Crystal record: YScPt (P4/nmm)

The starting structure is a calculated one from the Alexandria database (agm003609257).

Structure relaxed by r2SCAN in our DFT code. Relaxed separately: the hybrid HSE06 (our DFT code).

Computing times, on virtual CPUs of a shared AMD EPYC server
Method | k-points | One run
r2SCAN (our DFT code) | 8×8×5 | 41 s on 1 CPU
rSCAN (VASP) | 8×8×5 | not given
rMS-RPBEl (VASP) | 8×8×5 | not given
HSE06 (our DFT code) | 7×7×4 | 46 s on 4 CPUs
One run is the wall time to compute the 6-atom cell from scratch, at fixed geometry with those k-points, plus any analysis of its bands, orbitals and charges, which differs between methods.

The plasma energy is the unscreened one, from the bands' slopes on the Fermi surface, which was sampled on a fine grid of its own, and not on the k-mesh. It is not the plasmon's energy, which is shifted by transitions between bands. Among metals that have been measured, Drude fits to optical data mostly come within 10% of such values for simple and noble metals. They are up to about 40% lower for transition metals and their compounds, and lower still for strongly correlated ones. The mean over directions is a root mean square. Spin-orbit coupling can matter with Pt: in tests on metals with 5d elements, it lowered the plasma energy by 5% typically and 17% at most. The product ρλ of resistivity and mean free path follows from the Fermi surface alone, which was sampled on a fine grid of its own, and not on the k-mesh. It assumes one mean free path λ for all electrons, and gives neither ρ nor λ by itself. The smaller it is, the less resistivity a thin film's or wire's surfaces add. As a guide to real films it is rough: among metals that have been measured, fits to resistivity against thickness match it for some, and are larger for most, at times tenfold. The mean over directions is a harmonic one. Spin-orbit coupling can matter with Pt: in tests on W and Pt, it raised ρλ by 10 to 25%. HSE06 tends to make a metal's bands too wide and its moments too large, so a GGA is often nearer to measurement.

The crystal is tetragonal, P4/nmm (No. 129, origin choice 1), with a = 4.466 Å, c = 6.980 Å. Its sites are Sc 2a (0, 0, 0); Y 2c (1/2, 0, 0.369); Pt 2c (0, 1/2, 0.228).

Method | Formation energy (eV/atom) | Volume per atom (Å³) | Drude plasma energy (mean over directions), in eV | Resistivity times mean free path, ρλ (mean over directions), in 10⁻¹⁶ Ω m²
r2SCAN | −0.994 | 23.20 | 2.97 | 13.6
HSE06 | −1.018 | 23.37 | n/a | n/a

It has no band gap in r2SCAN. It has none in HSE06 either.

At 0 K, PBEsol in our DFT code finds it unstable against strain.